Crystal record: Rb3AgH4 (Imm2)

Rb3AgH4 was modelled from Cs3CuH4 (Imm2) by replacing Cu by Ag, then replacing Cs by Rb.

How was it computed?
The geometry is from r2SCAN (VASP, 520 eV cutoff) under symmetry constraints. Values from the hybrid HSE06 (VASP), PBEsol (GPAW) and the machine-learned potential PET-OMat-S follow a separate relaxation.

Computing times, on virtual CPUs of a shared AMD EPYC server
Method | k-points | One run
r2SCAN (VASP) | 5×5×5 | not given
r2SCAN (GPAW) | 5×5×5 | 4.8 min on 2 CPUs
PBEsol (GPAW) | 5×5×5 | 2.2 min on 2 CPUs
TPSS (Quantum ESPRESSO) | 5×5×5 | not given
HSE06 (VASP) | 3×3×3 | not given
N12-SX (VASP) | 3×3×3 | not given
PET-OMat-S | n/a | under 1 s on 1 CPU
One run is the wall time to compute the 8-atom cell from scratch, at fixed geometry with those k-points, plus any analysis of its bands, orbitals and charges, which differs between methods. Semilocal runs correct the energies, forces and stresses of HSE06 (VASP) and N12-SX (VASP) for a coarse k-mesh, and a single run's time leaves them out.

A machine-learned potential finds that this structure, once disturbed, distorts and gains at least 38 meV per atom. The HSE06 k-mesh is coarse, which can put its gap about 0.05 eV off.

What does the calculation predict?
Property | r2SCAN | HSE06 | PBEsol | PET-OMat-S
Band gap (eV) | 2.54 | 3.07 | 2.10 | n/a
Formation energy (eV/atom) | −0.149 | −0.085 | −0.119 | −0.091
Volume per atom (Å³) | 22.05 | 22.71 | 21.37 | 23.21
Harmonic-mean electron mass (m_e) | 0.810 | 0.781 | 0.816 | n/a
Highest TO phonon at Γ (cm⁻¹) | n/a | n/a | 1376 | 1288

In r2SCAN the gap is nearly direct; the valence edge is mainly Ag d and H s.

What is known of its stability?
At 0 K, PBEsol finds no imaginary vibration at the zone centre, though PET-OMat-S finds it unstable, with imaginary vibration at the zone centre (down to 135i cm⁻¹).

Where are the atoms?
The crystal is orthorhombic, Imm2 (No. 44), with a = 6.222 Å, b = 8.761 Å, c = 6.472 Å. Its sites are H 4c (0.269, 0, 0.701), 4d (0, 0.319, 0.895); Ag 2b (0, 1/2, 0.024); Rb 2a (0, 0, 0.017), 4d (0, 0.241, 0.480). Ag has 4 H at 1.79 to 1.84 Å.